Computed properties of Li2N2S3O3 (C2)

This crystal was derived from NaNO3 (R-3c) by replacing Na by Li, then replacing 50% of the O by S in an ordered pattern.

LDA: plane-wave DFT (our DFT code), gave the structure
HSE06: hybrid DFT (our DFT code), at the LDA geometry
MACE-MPA-0: machine-learned potential, relaxed for itself
r2SCAN: meta-GGA DFT (VASP), at the LDA geometry

Computing times, on virtual CPUs of a shared Intel Xeon (Granite Rapids) server
Method | k-points | One run
LDA (our DFT code) | 9×9×9 | 3.7 min on 1 CPU
r2SCAN (VASP) | 9×9×9 | not given
HSE06 (our DFT code) | 5×5×5 | 3.4 min on 4 CPUs
MACE-MPA-0 | n/a | under 1 s on 1 CPU
One run is the wall time to compute the 10-atom cell from scratch, at fixed geometry with those k-points, plus any analysis of its bands, orbitals and charges, which differs between methods.

A machine-learned potential finds that this structure, once disturbed, distorts and gains at least 12 meV per atom. The HSE06 k-mesh misses a band edge, which was reached by a step of 0.16 eV along the LDA bands. The formation energy's elemental references include the S8 molecule.

data_Li2N2S3O3
_symmetry_space_group_name_H-M 'C2'
_symmetry_Int_Tables_number 5
_cell_length_a 9.205
_cell_length_b 5.114
_cell_length_c 6.201
_cell_angle_alpha 90
_cell_angle_beta 120.57
_cell_angle_gamma 90
loop_
_atom_site_label
_atom_site_fract_x
_atom_site_fract_y
_atom_site_fract_z
N1 0 0.2152 0.5
N2 0 0.722 0
S1 0 0.5418 0.5
O1 0.1105 0.0925 0.4795
S2 0.1634 0.8894 0.0288
O2 0 0.4719 0
Li1 0.1979 0.2926 0.2807

Li has 3 O at 1.99 to 2.24 Å.

Property | Method and value
Band gap (eV) | LDA gives 0.28, HSE06 gives 1.23, r2SCAN gives 0.51
Formation energy (eV/atom) | LDA gives −0.676, MACE-MPA-0 gives −0.472
Volume per atom (Å³) | LDA gives 12.57, MACE-MPA-0 gives 14.12
Bulk modulus (GPa) | MACE-MPA-0 gives 22

At 0 K, MACE-MPA-0 finds a vibration that is very soft or unstable.